Relaxed structures: SnAu

The outermost plane of Sn on both faces of a (110) film of SnAu was replaced by Al, In or Bi. The film has 12 atoms in its cell. They relaxed, at the in-plane lattice that an earlier step gave it.

A (110) film of SnAu, about 15 Å thick, relaxed in PBEsol (GPAW):
12
Lattice="3.4829 0 0 0 4.9255 0 0 0 25.3129" pbc="T T F"
Sn 0 2.463 6.428
Au 1.741 0 6.649
Au 1.741 2.463 8.804
Sn 0 0 9.033
Au 1.741 0 11.424
Sn 0 2.463 11.434
Sn 0 0 13.879
Au 1.741 2.463 13.889
Sn 0 2.463 16.28
Au 1.741 0 16.509
Au 1.741 2.463 18.664
Sn 0 0 18.885

A (110) film of SnAu, about 15 Å thick, with Al for the outermost Sn, relaxed in PBEsol (GPAW):
12
Lattice="3.4829 0 0 0 4.9255 0 0 0 25.4414" pbc="T T F"
Au 1.741 0 6.754
Al 0 2.463 6.751
Au 1.741 2.463 8.742
Sn 0 0 9.127
Sn 0 2.463 11.417
Au 1.741 0 11.617
Au 1.741 2.463 13.825
Sn 0 0 14.024
Sn 0 2.463 16.315
Au 1.741 0 16.7
Al 0 0 18.69
Au 1.741 2.463 18.687

A (110) film of SnAu, about 15 Å thick, with In for the outermost Sn, relaxed in PBEsol (GPAW):
12
Lattice="3.4829 0 0 0 4.9255 0 0 0 25.4414" pbc="T T F"
In 0 2.463 6.501
Au 1.741 0 6.696
Sn 0 0 9.003
Au 1.741 2.463 9.077
Au 1.741 0 11.412
Sn 0 2.463 11.551
Sn 0 0 13.89
Au 1.741 2.463 14.03
Au 1.741 0 16.365
Sn 0 2.463 16.438
Au 1.741 2.463 18.745
In 0 0 18.941

A (110) film of SnAu, about 15 Å thick, with Bi for the outermost Sn, relaxed in PBEsol (GPAW):
12
Lattice="3.4829 0 0 0 4.9255 0 0 0 25.4414" pbc="T T F"
Bi 0 2.463 6.252
Au 1.741 0 6.74
Au 1.741 2.463 8.748
Sn 0 0 9.12
Sn 0 2.463 11.327
Au 1.741 0 11.68
Au 1.741 2.463 13.761
Sn 0 0 14.114
Sn 0 2.463 16.322
Au 1.741 0 16.694
Au 1.741 2.463 18.702
Bi 0 0 19.189
